Relaxed structures: CsKSb2SSe3

Biaxial strain was applied to CsKSb2SSe3 in the (001) plane. Positive strain is tensile. Indices refer to the conventional cell of the ordered crystal (P1). The atoms and the rest of the lattice relaxed, so that the only stress is the imposed one.

CsKSb2SSe3 (P1), relaxed in r2SCAN (our DFT code):
8
Lattice="-6.9692 0.0488 0.0015 0.6585 -6.8956 0.0167 2.6815 2.4661 6.1526" pbc="T T T"
Se -6.064 -3.606 0.018
Sb -3.603 -2.958 0.151
Se -3.595 -0.381 0.392
S -3.652 -3.041 2.874
K -0.226 -3.553 3.196
Sb -3.498 -0.641 3.219
Se -0.976 -0.168 3.366
Cs 2.568 2.196 5.96

CsKSb2SSe3 (P1), relaxed in LDA (SIESTA):
8
Lattice="-6.5437 -0.1699 -0.1443 0.4043 -6.5857 0.0609 2.7235 2.4188 6.1113" pbc="T T T"
Se -5.827 -3.704 -0.069
Sb -3.343 -2.986 0.039
Se -3.449 -0.378 0.358
S -3.46 -3.125 2.764
K -0.228 -3.419 3.181
Sb -3.348 -0.699 3.157
Se -0.777 -0.163 3.272
Cs 2.567 2.153 5.861

CsKSb2SSe3 (P1), -0.75% biaxial strain in the (001) plane, relaxed in r2SCAN (our DFT code):
8
Lattice="-6.9154 0.0456 -0.0063 0.6507 -6.8441 0.0338 2.6696 2.4333 6.1687" pbc="T T T"
Se -6.02 -3.597 0.018
Sb -3.568 -2.936 0.157
Se -3.591 -0.359 0.416
S -3.615 -3.039 2.875
K -0.208 -3.532 3.211
Sb -3.467 -0.639 3.231
Se -0.944 -0.166 3.379
Cs 2.532 2.15 5.955

CsKSb2SSe3 (P1), -0.75% biaxial strain in the (001) plane, relaxed in PBEsol (our DFT code):
8
Lattice="-6.7726 0.0016 -0.012 0.5944 -6.7686 0.0192 2.635 2.4381 6.1144" pbc="T T T"
Sb -3.496 -2.941 0.132
Se -3.477 -0.37 0.39
S -3.591 -3.047 2.851
K -0.236 -3.499 3.165
Sb -3.43 -0.648 3.207
Se -0.9 -0.169 3.355
Cs 2.545 2.189 5.921
Se -3.331 -1.146 6.101

CsKSb2SSe3 (P1), -0.75% biaxial strain in the (001) plane, relaxed in LDA (SIESTA):
8
Lattice="-6.4911 -0.1663 -0.1494 0.4038 -6.5393 0.0762 2.7074 2.3866 6.1323" pbc="T T T"
Se -5.784 -3.682 -0.068
Sb -3.305 -2.957 0.043
Se -3.446 -0.35 0.388
S -3.419 -3.124 2.768
K -0.211 -3.406 3.195
Sb -3.317 -0.7 3.174
Se -0.741 -0.169 3.291
Cs 2.528 2.118 5.861

CsKSb2SSe3 (P1), -1.5% biaxial strain in the (001) plane, relaxed in r2SCAN (our DFT code):
8
Lattice="-6.8631 0.0453 -0.0154 0.6461 -6.792 0.0504 2.6584 2.3992 6.1872" pbc="T T T"
Se -5.975 -3.587 0.016
Sb -3.531 -2.91 0.163
Se -3.588 -0.334 0.442
S -3.574 -3.037 2.876
K -0.189 -3.508 3.225
Sb -3.434 -0.637 3.244
Se -0.912 -0.163 3.393
Cs 2.496 2.101 5.951

CsKSb2SSe3 (P1), -1.5% biaxial strain in the (001) plane, relaxed in PBEsol (our DFT code):
8
Lattice="-6.7214 0.0017 -0.0217 0.5902 -6.717 0.0399 2.6245 2.4006 6.1312" pbc="T T T"
Sb -3.457 -2.914 0.137
Se -3.476 -0.342 0.419
S -3.552 -3.045 2.853
K -0.22 -3.479 3.18
Sb -3.399 -0.647 3.224
Se -0.867 -0.168 3.37
Cs 2.509 2.135 5.911
Se -3.294 -1.175 6.118

CsKSb2SSe3 (P1), -1.5% biaxial strain in the (001) plane, relaxed in LDA (SIESTA):
8
Lattice="-6.4421 -0.165 -0.1539 0.4014 -6.4894 0.0891 2.6928 2.3564 6.1546" pbc="T T T"
Se -5.742 -3.66 -0.067
Sb -3.268 -2.927 0.044
Se -3.448 -0.322 0.419
S -3.379 -3.126 2.771
K -0.192 -3.39 3.204
Sb -3.29 -0.704 3.191
Se -0.711 -0.173 3.312
Cs 2.488 2.087 5.865

CsKSb2SSe3 (P1), -2.25% biaxial strain in the (001) plane, relaxed in r2SCAN (our DFT code):
8
Lattice="-6.8095 0.0462 -0.017 0.6432 -6.7384 0.0662 2.6401 2.364 6.2079" pbc="T T T"
Se -5.93 -3.573 0.02
Sb -3.495 -2.885 0.176
Se -3.584 -0.309 0.475
S -3.535 -3.033 2.883
K -0.171 -3.484 3.235
Sb -3.402 -0.633 3.261
Se -0.88 -0.161 3.414
Cs 2.451 2.053 5.949

CsKSb2SSe3 (P1), -2.25% biaxial strain in the (001) plane, relaxed in PBEsol (our DFT code):
8
Lattice="-6.6689 0.0029 -0.0261 0.5878 -6.6641 0.0584 2.6089 2.3633 6.151" pbc="T T T"
Sb -3.418 -2.885 0.146
Se -3.475 -0.313 0.452
S -3.513 -3.042 2.859
K -0.204 -3.459 3.192
Sb -3.367 -0.646 3.243
Se -0.834 -0.169 3.392
Cs 2.468 2.082 5.903
Se -3.261 -1.199 6.141

CsKSb2SSe3 (P1), -2.25% biaxial strain in the (001) plane, relaxed in LDA (SIESTA):
8
Lattice="-6.3916 -0.1625 -0.1489 0.4005 -6.4383 0.1059 2.6696 2.3204 6.1797" pbc="T T T"
Se -5.698 -3.636 -0.057
Sb -3.231 -2.896 0.062
Se -3.452 -0.294 0.462
S -3.343 -3.124 2.784
K -0.179 -3.377 3.211
Sb -3.259 -0.704 3.218
Se -0.677 -0.182 3.345
Cs 2.435 2.047 5.862

CsKSb2SSe3 (P1), -2.25% biaxial strain in the (001) plane, other dimensions held, relaxed in r2SCAN (our DFT code):
8
Lattice="-6.8111 0.0446 0.0004 0.6406 -6.7411 0.0169 2.6226 2.4114 6.1518" pbc="T T T"
Se -5.914 -3.593 0.014
Sb -3.483 -2.88 0.163
Se -3.588 -0.304 0.433
S -3.558 -2.999 2.863
K -0.195 -3.462 3.195
Sb -3.418 -0.6 3.231
Se -0.894 -0.135 3.361
Cs 2.433 2.081 5.908

CsKSb2SSe3 (P1), -2.25% biaxial strain in the (001) plane, other dimensions held, relaxed in PBEsol (our DFT code):
8
Lattice="-6.6704 0.0014 0.0029 0.585 -6.6668 -0.0031 2.5816 2.4205 6.0997" pbc="T T T"
Sb -3.406 -2.879 0.141
Se -3.486 -0.305 0.414
S -3.539 -3 2.843
K -0.232 -3.429 3.146
Sb -3.384 -0.603 3.214
Se -0.848 -0.136 3.342
Cs 2.43 2.113 5.869
Se -3.268 -1.169 6.09

CsKSb2SSe3 (P1), -2.25% biaxial strain in the (001) plane, other dimensions held, relaxed in LDA (SIESTA):
8
Lattice="-6.3931 -0.164 -0.1426 0.3971 -6.4408 0.0629 2.6644 2.3605 6.1108" pbc="T T T"
Se -5.67 -3.67 -0.064
Sb -3.216 -2.892 0.042
Se -3.468 -0.288 0.411
S -3.353 -3.092 2.751
K -0.193 -3.348 3.183
Sb -3.268 -0.671 3.171
Se -0.686 -0.149 3.267
Cs 2.418 2.055 5.815
